Relaxed structures: CuInSe2

The crystal structure of CuInSe2 was changed from I-42d to I41/amd or P-4m2. The composition was held, and the atoms and the lattice relaxed within each structure's symmetry.

CuInSe2 (I41/amd), unstable to distortion according to a learned potential, relaxed in r2SCAN (VASP):
{"group": "I4_1/amd", "origin": 2, "cell": {"a": 5.484, "c": 10.905}, "sites": [["Cu", "4b", 0, 0.25, 0.375], ["In", "4a", 0, 0.25, 0.875], ["Se", "8e", 0, 0.25, 0.1321]]}

CuInSe2 (I41/amd), unstable to distortion according to a learned potential, relaxed in PBEsol (GPAW):
{"group": "I4_1/amd", "origin": 2, "cell": {"a": 5.447, "c": 10.731}, "sites": [["Cu", "4b", 0, 0.25, 0.375], ["In", "4a", 0, 0.25, 0.875], ["Se", "8e", 0, 0.25, 0.1367]]}
